Relaxed structures: RhAl

In RhAl, every Al atom was replaced by Y or In. Each began in the structure of RhAl, and the atoms and the lattice relaxed within its symmetry.

RhAl (Pm-3m), relaxed in r2SCAN (GPAW):
{"group": "Pm-3m", "cell": {"a": 2.99}, "sites": [["Al", "1a", 0, 0, 0], ["Rh", "1b", 0.5, 0.5, 0.5]]}

RhY (Pm-3m), relaxed in revPBE (SIESTA):
{"group": "Pm-3m", "cell": {"a": 3.456}, "sites": [["Rh", "1b", 0.5, 0.5, 0.5], ["Y", "1a", 0, 0, 0]]}

RhIn (Pm-3m), relaxed in revPBE (SIESTA):
{"group": "Pm-3m", "cell": {"a": 3.274}, "sites": [["In", "1a", 0, 0, 0], ["Rh", "1b", 0.5, 0.5, 0.5]]}
